Relaxed structures: SrAu5

One point defect at a time was put into SrAu5: Au vacancy (6-fold site); Au vacancy (8-fold site). The perfect cell has 36 atoms. Its lattice was held, and the atoms relaxed.

SrAu5 (P6/mmm), relaxed in PBEsol (VASP):
{"group": "P6/mmm", "cell": {"a": 5.597, "c": 4.574}, "sites": [["Au", "2c", "1/3", "2/3", 0], ["Au", "3g", 0, 0.5, 0.5], ["Sr", "1a", 0, 0, 0]]}

A neutral Au vacancy (6-fold site) in SrAu5 (P6/mmm), 36-atom cell, relaxed in PBEsol (VASP):
{"group": "P-62m", "cell": {"a": 9.694, "c": 9.147}, "sites": [["Au", "1b", 0, 0, 0.5], ["Au", "2c", "1/3", "2/3", 0], ["Au", "2d", "1/3", "2/3", 0.5], ["Au", "3f", 0, 0.3403, 0], ["Au", "3g", 0, 0.3352, 0.5], ["Au", "6i", 0, 0.1632, 0.2441], ["Au", "12l", 0.1695, 0.4958, 0.2501], ["Sr", "3f", 0, 0.6832, 0], ["Sr", "3g", 0, 0.6665, 0.5]]}

A neutral Au vacancy (8-fold site) in SrAu5 (P6/mmm), 36-atom cell, relaxed in PBEsol (VASP):
{"group": "Cmmm", "cell": {"a": 9.694, "b": 16.791, "c": 9.147}, "sites": [["Au", "2c", 0, 0.5, 0.5], ["Au", "4e", 0.25, 0.25, 0], ["Au", "4f", 0.25, 0.25, 0.5], ["Au", "4i", 0, 0.1685, 0], ["Au", "4j", 0, 0.1641, 0.5], ["Au", "8o", 0.1597, 0.5, 0.2441], ["Au", "8p", 0.245, 0.4182, 0], ["Au", "8q", 0.2466, 0.4166, 0.5], ["Au", "16r", 0.1673, 0.1655, 0.2492], ["Sr", "4k", 0, 0, 0.2492], ["Sr", "8n", 0, 0.3322, 0.2496]]}
